Relaxed structures: Ta3W2N5

One point defect at a time was put into Ta3W2N5: N vacancy (site 1 of 5); Ta vacancy (site 3 of 3). The perfect cell has 50 atoms. Its lattice was held, and the atoms relaxed.

Ta3W2N5 (Amm2), relaxed in PBEsol:
{"group": "Amm2", "cell": {"a": 2.862, "b": 2.897, "c": 25.054}, "sites": [["N", "2a", 0, 0, 0.0664], ["N", "2a", 0, 0, 0.2659], ["N", "2a", 0, 0, 0.4679], ["N", "2a", 0, 0, 0.6669], ["N", "2a", 0, 0, 0.8665], ["Ta", "2b", 0.5, 0, 0.4011], ["Ta", "2b", 0.5, 0, 0.6001], ["Ta", "2b", 0.5, 0, 0.799], ["W", "2b", 0.5, 0, 0.1997], ["W", "2b", 0.5, 0, 0.9999]]}

A neutral N vacancy (site 1 of 5) in Ta3W2N5 (Amm2), 50-atom cell, relaxed in r2SCAN:
49
Lattice="5.7537 2.9087 0 2.8768 -5.8174 0 -2.8768 -1.4543 -12.574" pbc="T T T"
N -0.007 -5.838 -11.767
N 0.025 -2.932 -11.773
N 2.852 -2.885 -11.773
N 0 0 -11.774
N 2.884 0.021 -11.767
Ta 1.437 -5.818 -10.085
Ta -1.438 -2.906 -10.086
Ta 1.438 -2.909 -10.087
Ta 4.315 -2.911 -10.086
Ta 1.44 0 -10.085
N 0 -4.361 -9.22
N 2.877 -4.363 -9.222
N 0 -1.454 -9.222
N 2.876 -1.456 -9.22
N 2.877 1.454 -9.221
Ta 1.44 -4.364 -7.523
Ta 4.315 -4.362 -7.523
Ta 1.437 -1.453 -7.523
Ta 4.315 -1.454 -7.524
Ta 4.316 1.454 -7.523
N 0.002 -2.909 -6.692
N 2.875 -2.908 -6.692
N 5.754 -2.909 -6.687
N 0 0 -6.677
N 2.877 0 -6.687
W 1.438 -2.909 -5.028
W 4.312 -2.907 -5.026
W 7.194 -2.906 -5.001
W 1.437 -0.002 -5.001
W 4.318 -0.001 -5.026
N 2.876 -4.355 -4.19
N 0 -1.462 -4.19
N 5.737 -1.464 -4.198
N 2.893 -1.445 -4.198
N 2.877 1.454 -4.211
Ta 1.45 -4.367 -2.516
Ta 4.309 -4.371 -2.513
Ta 1.427 -1.451 -2.516
Ta 4.315 -1.454 -2.506
Ta 4.321 1.462 -2.513
N 2.896 -2.92 -1.652
N 5.771 -2.901 -1.651
N 2.859 -0.008 -1.651
N 5.735 0.011 -1.652
W 1.438 -2.909 -0.015
W 4.323 -2.92 -0.011
W 7.216 -2.901 -0.004
W 1.414 -0.008 -0.004
W 4.307 0.011 -0.011

A neutral N vacancy (site 1 of 5) in Ta3W2N5 (Amm2), 50-atom cell, relaxed in PBEsol:
49
Lattice="5.7245 2.8966 0 2.8622 -5.7932 0 -2.8622 -1.4483 -12.5268" pbc="T T T"
N -0.006 -5.814 -11.725
N 0.023 -2.919 -11.729
N 2.84 -2.875 -11.729
N 0 0 -11.73
N 2.869 0.02 -11.725
Ta 1.429 -5.793 -10.047
Ta -1.431 -2.895 -10.048
Ta 1.431 -2.897 -10.047
Ta 4.293 -2.898 -10.048
Ta 1.433 0 -10.047
N 0.001 -4.343 -9.184
N 2.862 -4.345 -9.186
N 0 -1.448 -9.186
N 2.862 -1.45 -9.184
N 2.862 1.448 -9.186
Ta 1.433 -4.346 -7.494
Ta 4.293 -4.344 -7.495
Ta 1.43 -1.447 -7.494
Ta 4.293 -1.448 -7.494
Ta 4.294 1.448 -7.495
N 0.001 -2.898 -6.665
N 2.861 -2.896 -6.665
N 5.725 -2.896 -6.661
N 0 0 -6.651
N 2.862 0 -6.661
W 1.431 -2.897 -5.006
W 4.291 -2.895 -5.008
W 7.157 -2.893 -4.986
W 1.43 -0.004 -4.986
W 4.296 -0.001 -5.008
N 2.864 -4.337 -4.175
N -0.002 -1.456 -4.175
N 5.711 -1.456 -4.183
N 2.876 -1.44 -4.183
N 2.862 1.448 -4.196
Ta 1.442 -4.347 -2.509
Ta 4.291 -4.346 -2.507
Ta 1.42 -1.446 -2.509
Ta 4.293 -1.448 -2.497
Ta 4.295 1.45 -2.507
N 2.88 -2.907 -1.644
N 5.752 -2.89 -1.645
N 2.835 -0.006 -1.645
N 5.706 0.011 -1.644
W 1.431 -2.897 -0.015
W 4.303 -2.907 -0.011
W 7.176 -2.889 -0.001
W 1.411 -0.008 -0.001
W 4.284 0.01 -0.011

A neutral Ta vacancy (site 3 of 3) in Ta3W2N5 (Amm2), 50-atom cell, relaxed in r2SCAN:
49
Lattice="5.7537 2.9087 0 2.8768 -5.8174 0 -2.8768 -1.4543 -12.574" pbc="T T T"
W 4.317 -1.461 -12.569
W 1.437 -1.448 -12.569
N -0.054 -5.815 -11.786
N 0.054 -0.002 -11.786
N 0 -2.909 -11.736
N 2.884 -2.924 -11.745
N 2.87 0.015 -11.745
Ta 4.41 -2.897 -10.057
Ta 1.344 -0.011 -10.057
Ta 1.455 -2.978 -10.05
Ta -1.455 -2.839 -10.05
N -0.08 -4.299 -9.186
N 2.96 -4.308 -9.183
N 0.08 -1.518 -9.186
N 2.877 -1.454 -9.222
N 2.794 1.4 -9.183
Ta 1.443 -4.373 -7.558
Ta -1.443 -1.444 -7.558
Ta 4.315 -4.363 -7.534
Ta 1.436 -1.475 -7.533
Ta 4.318 -1.434 -7.533
N 0 -2.909 -6.667
N 2.881 -2.906 -6.671
N 5.764 -2.904 -6.702
N -0.01 -0.005 -6.702
N 2.872 -0.003 -6.671
W 1.438 -5.817 -5.048
W 1.437 -2.914 -5.047
W 4.318 -2.909 -5.029
W 1.435 0 -5.029
W 4.316 0.006 -5.047
N 2.872 -4.364 -4.206
N 2.877 -1.454 -4.202
N 5.747 -1.461 -4.202
N 0.006 -1.448 -4.202
N 2.881 1.455 -4.206
Ta 4.315 -4.363 -2.524
Ta 4.314 -1.47 -2.499
Ta 7.185 -1.456 -2.523
Ta 1.44 -1.439 -2.499
Ta 4.323 1.456 -2.523
N 2.865 -5.808 -1.686
N 2.864 -2.913 -1.684
N 5.766 -2.918 -1.686
N 2.889 0.005 -1.684
N 5.754 0 -1.665
W 4.316 -2.922 -0.004
W 7.192 -2.909 -0.017
W 1.438 0.013 -0.004

A neutral Ta vacancy (site 3 of 3) in Ta3W2N5 (Amm2), 50-atom cell, relaxed in PBEsol:
49
Lattice="5.7245 2.8966 0 2.8622 -5.7932 0 -2.8622 -1.4483 -12.5268" pbc="T T T"
W 4.295 -1.453 -12.525
W 1.429 -1.443 -12.525
N -0.045 -5.791 -11.741
N 0 -2.897 -11.693
N 2.869 -2.913 -11.702
N 0.045 -0.002 -11.741
N 2.856 0.016 -11.702
Ta 1.448 -2.963 -10.011
Ta 4.385 -2.885 -10.019
Ta -1.448 -2.83 -10.011
Ta 1.34 -0.011 -10.019
N 2.862 -1.448 -9.187
N -0.075 -4.282 -9.15
N 2.942 -4.29 -9.147
N 0.075 -1.511 -9.15
N 2.783 1.393 -9.147
Ta 1.435 -4.352 -7.53
Ta 4.293 -4.345 -7.502
Ta 1.429 -1.468 -7.501
Ta -1.435 -1.441 -7.53
Ta 4.295 -1.429 -7.501
N 2.851 -5.798 -6.68
N 5.736 -2.892 -6.68
N 0 -2.897 -6.644
N 2.865 -2.895 -6.647
N 2.859 -0.002 -6.647
W 1.431 -5.793 -5.03
W 1.43 -2.902 -5.026
W 4.296 -2.896 -5.009
W 1.429 -0.001 -5.009
W 4.295 0.005 -5.026
N 2.858 -4.346 -4.192
N 5.718 -1.454 -4.188
N 0.007 -1.442 -4.188
N 2.862 -1.448 -4.187
N 2.867 1.45 -4.192
Ta 4.293 -4.345 -2.515
Ta 4.293 -1.463 -2.492
Ta 1.432 -1.434 -2.492
Ta 7.149 -1.449 -2.514
Ta 4.3 1.449 -2.514
N 2.852 -5.785 -1.677
N 2.852 -2.9 -1.674
N 5.735 -2.905 -1.677
N 2.872 0.004 -1.674
N 5.724 0 -1.655
W 4.295 -2.912 -0.007
W 7.156 -2.897 -0.021
W 1.429 0.015 -0.007
